HfZrPt4Ni2 (I4/mmm)

This crystal was built from HfPt2Ni (P4/mmm) by replacing 50% of the Hf by Zr in an ordered pattern.

Structure relaxed by r2SCAN in our DFT code. Relaxed separately: the hybrid HSE06 (our DFT code) and PBEsol (our DFT code).

Computing times, on virtual CPUs of a shared AMD EPYC server
Method | k-points | One run
r2SCAN (our DFT code) | 9×9×9 | 70 s on 1 CPU
PBEsol (our DFT code) | 9×9×9 | 50 s on 1 CPU
LAK (VASP) | 9×9×9 | not given
sX-LDA (VASP) | 8×8×8 | not given
HSE06 (our DFT code) | 7×7×7 | 49 s on 8 CPUs
PBEsol+DMFT (w2dynamics) | 8×8×8 | not given
One run is the wall time to compute the 8-atom cell from scratch, at fixed geometry with those k-points, plus any analysis of its bands, orbitals and charges, which differs between methods. sX-LDA (VASP) takes its exact exchange from every second k-point along each axis. DMFT's k-points and times are for primitive cells, which can have fewer atoms, and one run covers its bands and all the iterations of its loop.

The properties listed below are for a state with no moment on Ni. HSE06 tends to make a metal's bands too wide and its moments too large, so a GGA is often nearer to measurement. The density of states is a broadened average over interpolated bands, and can be 20% or more from the value at the Fermi level itself.

The crystal is tetragonal (I4/mmm). Its primitive cell in JSON:
{"lattice_angstrom": [[3.9444, 0.0, 3.8892], [0.0, 3.9444, 3.8892], [0.0, -3.9444, 3.8892]], "species": ["Ni", "Ni", "Zr", "Hf", "Pt", "Pt", "Pt", "Pt"], "fractional": [[0.5, 0.0, 0.5], [0.5, 0.5, 0.0], [0.0, 0.0, 0.0], [0.0, 0.5, 0.5], [0.0, 0.5, 0.0], [0.0, 0.0, 0.5], [0.5, 0.0, 0.0], [0.5, 0.5, 0.5]]}

At 0 K, r2SCAN finds no imaginary vibration at the zone centre.

Property | Method and value
Formation energy (eV/atom) | r2SCAN gives −0.937, HSE06 gives −1.013, PBEsol gives −0.912
Volume per atom (Å³) | r2SCAN gives 15.13, HSE06 gives 15.04, PBEsol gives 14.87
Bulk modulus (GPa) | HSE06 gives 228, PBEsol gives 235
Density of states within 0.4 eV of E_F (states/eV per atom) | r2SCAN gives 0.31, HSE06 gives 0.20, PBEsol gives 0.34
Shear modulus (GPa) | HSE06 gives 113, PBEsol gives 112
Debye temperature from elasticity (K) | HSE06 gives 356, PBEsol gives 355

It has no band gap in r2SCAN. It has none in sX-LDA or HSE06 either. Dynamical mean-field theory (PBEsol+DMFT in w2dynamics; U = 8.5 eV and J = 0.93 eV on Ni d) describes the paramagnet at 600 K. Such results depend on U and J. The paramagnet is a Fermi liquid. It has a mass enhancement of 1.2 and no large unscreened d moment.